Relaxed structures: InGa4Sb5

Biaxial strain was applied to InGa4Sb5 in the (0001) plane. Positive strain is tensile. Indices refer to the conventional cell of the ordered crystal (R3m). On the cubic axes of the simpler crystal in which Ga and In aren't told apart, (0001) is of the type {111}. The atoms and the rest of the lattice relaxed, so that the only stress is the imposed one.

InGa4Sb5 (R3m), relaxed in SG4 (VASP):
{"group": "R3m", "cell": {"a": 4.372, "c": 53.63}, "sites": [["Ga", "3a", 0, 0, 0.1998], ["Ga", "3a", 0, 0, 0.4028], ["Ga", "3a", 0, 0, 0.5984], ["Ga", "3a", 0, 0, 0.8012], ["In", "3a", 0, 0, 0], ["Sb", "3a", 0, 0, 0.1505], ["Sb", "3a", 0, 0, 0.3536], ["Sb", "3a", 0, 0, 0.549], ["Sb", "3a", 0, 0, 0.7519], ["Sb", "3a", 0, 0, 0.9476]]}

InGa4Sb5 (R3m), relaxed in PBE0 (our DFT code):
{"group": "R3m", "cell": {"a": 4.39, "c": 53.949}, "sites": [["Ga", "3a", 0, 0, 0.1998], ["Ga", "3a", 0, 0, 0.4026], ["Ga", "3a", 0, 0, 0.5984], ["Ga", "3a", 0, 0, 0.8011], ["In", "3a", 0, 0, 0.0001], ["Sb", "3a", 0, 0, 0.1505], ["Sb", "3a", 0, 0, 0.3535], ["Sb", "3a", 0, 0, 0.5491], ["Sb", "3a", 0, 0, 0.7519], ["Sb", "3a", 0, 0, 0.9478]]}

InGa4Sb5 (R3m), -1.2% biaxial strain in the (0001) plane, relaxed in r2SCAN (our DFT code):
{"group": "R3m", "cell": {"a": 4.343, "c": 54.245}, "sites": [["Ga", "3a", 0, 0, 0.1996], ["Ga", "3a", 0, 0, 0.4026], ["Ga", "3a", 0, 0, 0.5982], ["Ga", "3a", 0, 0, 0.8011], ["In", "3a", 0, 0, 0.9998], ["Sb", "3a", 0, 0, 0.1507], ["Sb", "3a", 0, 0, 0.3538], ["Sb", "3a", 0, 0, 0.5492], ["Sb", "3a", 0, 0, 0.7521], ["Sb", "3a", 0, 0, 0.9478]]}

InGa4Sb5 (R3m), -1.2% biaxial strain in the (0001) plane, relaxed in PBEsol (our DFT code):
{"group": "R3m", "cell": {"a": 4.327, "c": 54.036}, "sites": [["Ga", "3a", 0, 0, 0.1989], ["Ga", "3a", 0, 0, 0.4018], ["Ga", "3a", 0, 0, 0.5974], ["Ga", "3a", 0, 0, 0.8004], ["In", "3a", 0, 0, 0.0003], ["Sb", "3a", 0, 0, 0.0522], ["Sb", "3a", 0, 0, 0.2479], ["Sb", "3a", 0, 0, 0.4508], ["Sb", "3a", 0, 0, 0.6462], ["Sb", "3a", 0, 0, 0.8493]]}

InGa4Sb5 (R3m), -1.2% biaxial strain in the (0001) plane, relaxed in HSE06 (our DFT code):
{"group": "R3m", "cell": {"a": 4.344, "c": 54.296}, "sites": [["Ga", "3a", 0, 0, 0.1996], ["Ga", "3a", 0, 0, 0.4025], ["Ga", "3a", 0, 0, 0.5982], ["Ga", "3a", 0, 0, 0.801], ["In", "3a", 0, 0, 0.9998], ["Sb", "3a", 0, 0, 0.1507], ["Sb", "3a", 0, 0, 0.3537], ["Sb", "3a", 0, 0, 0.5493], ["Sb", "3a", 0, 0, 0.752], ["Sb", "3a", 0, 0, 0.9479]]}

InGa4Sb5 (R3m), -1.2% biaxial strain in the (0001) plane, relaxed in PBE0 (our DFT code):
{"group": "R3m", "cell": {"a": 4.338, "c": 54.248}, "sites": [["Ga", "3a", 0, 0, 0.1996], ["Ga", "3a", 0, 0, 0.4025], ["Ga", "3a", 0, 0, 0.5982], ["Ga", "3a", 0, 0, 0.801], ["In", "3a", 0, 0, 0.9998], ["Sb", "3a", 0, 0, 0.1507], ["Sb", "3a", 0, 0, 0.3537], ["Sb", "3a", 0, 0, 0.5493], ["Sb", "3a", 0, 0, 0.7521], ["Sb", "3a", 0, 0, 0.9479]]}

InGa4Sb5 (R3m), +1.2% biaxial strain in the (0001) plane, relaxed in r2SCAN (our DFT code):
{"group": "R3m", "cell": {"a": 4.449, "c": 53.64}, "sites": [["Ga", "3a", 0, 0, 0.1999], ["Ga", "3a", 0, 0, 0.4028], ["Ga", "3a", 0, 0, 0.5986], ["Ga", "3a", 0, 0, 0.8013], ["In", "3a", 0, 0, 0.0003], ["Sb", "3a", 0, 0, 0.1503], ["Sb", "3a", 0, 0, 0.3533], ["Sb", "3a", 0, 0, 0.5489], ["Sb", "3a", 0, 0, 0.7517], ["Sb", "3a", 0, 0, 0.9476]]}

InGa4Sb5 (R3m), +1.2% biaxial strain in the (0001) plane, relaxed in PBEsol (our DFT code):
{"group": "R3m", "cell": {"a": 4.432, "c": 53.33}, "sites": [["Ga", "3a", 0, 0, 0.1985], ["Ga", "3a", 0, 0, 0.4015], ["Ga", "3a", 0, 0, 0.5971], ["Ga", "3a", 0, 0, 0.8], ["In", "3a", 0, 0, 0.9998], ["Sb", "3a", 0, 0, 0.0526], ["Sb", "3a", 0, 0, 0.2483], ["Sb", "3a", 0, 0, 0.4512], ["Sb", "3a", 0, 0, 0.6467], ["Sb", "3a", 0, 0, 0.8497]]}

InGa4Sb5 (R3m), +1.2% biaxial strain in the (0001) plane, relaxed in HSE06 (our DFT code):
{"group": "R3m", "cell": {"a": 4.45, "c": 53.717}, "sites": [["Ga", "3a", 0, 0, 0.1999], ["Ga", "3a", 0, 0, 0.4026], ["Ga", "3a", 0, 0, 0.5986], ["Ga", "3a", 0, 0, 0.8013], ["In", "3a", 0, 0, 0.0004], ["Sb", "3a", 0, 0, 0.1504], ["Sb", "3a", 0, 0, 0.3532], ["Sb", "3a", 0, 0, 0.549], ["Sb", "3a", 0, 0, 0.7517], ["Sb", "3a", 0, 0, 0.9477]]}

InGa4Sb5 (R3m), +1.2% biaxial strain in the (0001) plane, relaxed in PBE0 (our DFT code):
{"group": "R3m", "cell": {"a": 4.443, "c": 53.669}, "sites": [["Ga", "3a", 0, 0, 0.1999], ["Ga", "3a", 0, 0, 0.4026], ["Ga", "3a", 0, 0, 0.5986], ["Ga", "3a", 0, 0, 0.8013], ["In", "3a", 0, 0, 0.0003], ["Sb", "3a", 0, 0, 0.1504], ["Sb", "3a", 0, 0, 0.3532], ["Sb", "3a", 0, 0, 0.549], ["Sb", "3a", 0, 0, 0.7517], ["Sb", "3a", 0, 0, 0.9477]]}

InGa4Sb5 (R3m), +2.4% biaxial strain in the (0001) plane, relaxed in r2SCAN (our DFT code):
{"group": "R3m", "cell": {"a": 4.501, "c": 53.358}, "sites": [["Ga", "3a", 0, 0, 0.1986], ["Ga", "3a", 0, 0, 0.4013], ["Ga", "3a", 0, 0, 0.5972], ["Ga", "3a", 0, 0, 0.7999], ["In", "3a", 0, 0, 0.9994], ["Sb", "3a", 0, 0, 0.0525], ["Sb", "3a", 0, 0, 0.2485], ["Sb", "3a", 0, 0, 0.4512], ["Sb", "3a", 0, 0, 0.6469], ["Sb", "3a", 0, 0, 0.8498]]}

InGa4Sb5 (R3m), +2.4% biaxial strain in the (0001) plane, relaxed in PBEsol (our DFT code):
{"group": "R3m", "cell": {"a": 4.485, "c": 53.008}, "sites": [["Ga", "3a", 0, 0, 0.2002], ["Ga", "3a", 0, 0, 0.4031], ["Ga", "3a", 0, 0, 0.5987], ["Ga", "3a", 0, 0, 0.8017], ["In", "3a", 0, 0, 0.0004], ["Sb", "3a", 0, 0, 0.1501], ["Sb", "3a", 0, 0, 0.3531], ["Sb", "3a", 0, 0, 0.5486], ["Sb", "3a", 0, 0, 0.7516], ["Sb", "3a", 0, 0, 0.9473]]}

InGa4Sb5 (R3m), +2.4% biaxial strain in the (0001) plane, relaxed in SG4 (VASP):
{"group": "R3m", "cell": {"a": 4.477, "c": 52.892}, "sites": [["Ga", "3a", 0, 0, 0.2002], ["Ga", "3a", 0, 0, 0.4032], ["Ga", "3a", 0, 0, 0.5987], ["Ga", "3a", 0, 0, 0.8017], ["In", "3a", 0, 0, 0.0004], ["Sb", "3a", 0, 0, 0.1501], ["Sb", "3a", 0, 0, 0.3532], ["Sb", "3a", 0, 0, 0.5486], ["Sb", "3a", 0, 0, 0.7516], ["Sb", "3a", 0, 0, 0.9472]]}

InGa4Sb5 (R3m), +2.4% biaxial strain in the (0001) plane, relaxed in HSE06 (our DFT code):
{"group": "R3m", "cell": {"a": 4.502, "c": 53.429}, "sites": [["Ga", "3a", 0, 0, 0.2001], ["Ga", "3a", 0, 0, 0.4027], ["Ga", "3a", 0, 0, 0.5988], ["Ga", "3a", 0, 0, 0.8014], ["In", "3a", 0, 0, 0.0006], ["Sb", "3a", 0, 0, 0.1502], ["Sb", "3a", 0, 0, 0.353], ["Sb", "3a", 0, 0, 0.5489], ["Sb", "3a", 0, 0, 0.7515], ["Sb", "3a", 0, 0, 0.9476]]}

InGa4Sb5 (R3m), +2.4% biaxial strain in the (0001) plane, relaxed in PBE0 (our DFT code):
{"group": "R3m", "cell": {"a": 4.496, "c": 53.38}, "sites": [["Ga", "3a", 0, 0, 0.2001], ["Ga", "3a", 0, 0, 0.4027], ["Ga", "3a", 0, 0, 0.5988], ["Ga", "3a", 0, 0, 0.8014], ["In", "3a", 0, 0, 0.0006], ["Sb", "3a", 0, 0, 0.1502], ["Sb", "3a", 0, 0, 0.353], ["Sb", "3a", 0, 0, 0.5489], ["Sb", "3a", 0, 0, 0.7515], ["Sb", "3a", 0, 0, 0.9476]]}

InGa4Sb5 (R3m), +2.4% biaxial strain in the (0001) plane, other dimensions held, relaxed in r2SCAN (our DFT code):
{"group": "R3m", "cell": {"a": 4.501, "c": 53.938}, "sites": [["Ga", "3a", 0, 0, 0.1987], ["Ga", "3a", 0, 0, 0.4014], ["Ga", "3a", 0, 0, 0.5973], ["Ga", "3a", 0, 0, 0.8], ["In", "3a", 0, 0, 0.9995], ["Sb", "3a", 0, 0, 0.0524], ["Sb", "3a", 0, 0, 0.2484], ["Sb", "3a", 0, 0, 0.4511], ["Sb", "3a", 0, 0, 0.6468], ["Sb", "3a", 0, 0, 0.8497]]}

InGa4Sb5 (R3m), +2.4% biaxial strain in the (0001) plane, other dimensions held, relaxed in PBEsol (our DFT code):
{"group": "R3m", "cell": {"a": 4.485, "c": 53.703}, "sites": [["Ga", "3a", 0, 0, 0.2], ["Ga", "3a", 0, 0, 0.4029], ["Ga", "3a", 0, 0, 0.5986], ["Ga", "3a", 0, 0, 0.8015], ["In", "3a", 0, 0, 0.0003], ["Sb", "3a", 0, 0, 0.1502], ["Sb", "3a", 0, 0, 0.3532], ["Sb", "3a", 0, 0, 0.5488], ["Sb", "3a", 0, 0, 0.7517], ["Sb", "3a", 0, 0, 0.9475]]}

InGa4Sb5 (R3m), +2.4% biaxial strain in the (0001) plane, other dimensions held, relaxed in HSE06 (our DFT code):
{"group": "R3m", "cell": {"a": 4.502, "c": 53.998}, "sites": [["Ga", "3a", 0, 0, 0.2], ["Ga", "3a", 0, 0, 0.4026], ["Ga", "3a", 0, 0, 0.5987], ["Ga", "3a", 0, 0, 0.8013], ["In", "3a", 0, 0, 0.0005], ["Sb", "3a", 0, 0, 0.1503], ["Sb", "3a", 0, 0, 0.3531], ["Sb", "3a", 0, 0, 0.549], ["Sb", "3a", 0, 0, 0.7516], ["Sb", "3a", 0, 0, 0.9477]]}

InGa4Sb5 (R3m), +2.4% biaxial strain in the (0001) plane, other dimensions held, relaxed in PBE0 (our DFT code):
{"group": "R3m", "cell": {"a": 4.496, "c": 53.948}, "sites": [["Ga", "3a", 0, 0, 0.2], ["Ga", "3a", 0, 0, 0.4026], ["Ga", "3a", 0, 0, 0.5987], ["Ga", "3a", 0, 0, 0.8013], ["In", "3a", 0, 0, 0.0005], ["Sb", "3a", 0, 0, 0.1503], ["Sb", "3a", 0, 0, 0.3531], ["Sb", "3a", 0, 0, 0.549], ["Sb", "3a", 0, 0, 0.7516], ["Sb", "3a", 0, 0, 0.9478]]}
